Trigonal Pb5S4Te from first principles

The starting structure is that of PbS (Fm-3m), with 1/5 of the S replaced by Te in one ordered arrangement.

How was it computed?
Quantum ESPRESSO relaxed the cell in PBE, with GBRV 1.5 ultrasoft PBE pseudopotentials, cutoffs of 40 Ry for the orbitals and 320 Ry for the density, and Gaussian smearing of 0.02 eV. That geometry also served for the hybrid HSE03 (VASP). A copy was also relaxed with the machine-learned potential PET-OMat-S.

Computing times, on virtual CPUs of a shared server
Method | k-points | One run
PBE (Quantum ESPRESSO) | 6×6×6 | 1.9 min on 8 CPUs
r2SCAN (VASP) | 6×6×6 | not given
HSE03 (VASP) | 3×3×3 | not given
PET-OMat-S | n/a | under 1 s on 1 CPU
One run is the wall time to compute the 10-atom cell from scratch, at fixed geometry with those k-points, plus any analysis of its bands, orbitals and charges, which differs between methods.

The HSE03 k-mesh misses a band edge, which was reached by a step of 0.14 eV along the PBE bands. Spin-orbit coupling is left out of the properties listed below, though the crystal holds Pb and Te. The formation energy's elemental references include the S8 molecule.

Where are the atoms?
The crystal is trigonal (R-3m). Its primitive cell in fractional coordinates:
a, b, c = 4.321, 4.321, 17.83 Å; α, β, γ = 96.96°, 90°, 60°
S 0.3012 0.3976 0.0964
S 0.9037 0.1925 0.2888
S 0.0963 0.8075 0.7112
S 0.6988 0.6024 0.9036
Te 0.5 0 0.5
Pb 0 0 0
Pb 0.6026 0.7949 0.1923
Pb 0.2053 0.5893 0.384
Pb 0.7947 0.4107 0.616
Pb 0.3974 0.2051 0.8077

What does the calculation predict?
Property | Method and value
Band gap (eV) | PBE gives 0.55, HSE03 gives 0.85
Formation energy (eV/atom) | PBE gives −0.515, PET-OMat-S gives −0.512
Volume per atom (Å³) | PBE gives 28.55, PET-OMat-S gives 28.61
Bulk modulus (GPa) | PET-OMat-S gives 47
Highest TO phonon at Γ (cm⁻¹) | PET-OMat-S gives 221

In PBE the gap is nearly direct; the valence edge is mainly S p and Pb s; the conduction edge is mainly Pb p.

What is known of its stability?
The polar vibrations of monochalcogenides of Ge, Sn or Pb are sensitive to the pseudopotential, the basis and, with a narrow gap or none, the k-mesh. Under one functional, two programs can differ on them by tens of cm⁻¹, and even on whether the cell is stable, so a difference between methods needn't come from the functional. At 0 K, PBE in the program VASP finds no imaginary vibration at the zone centre.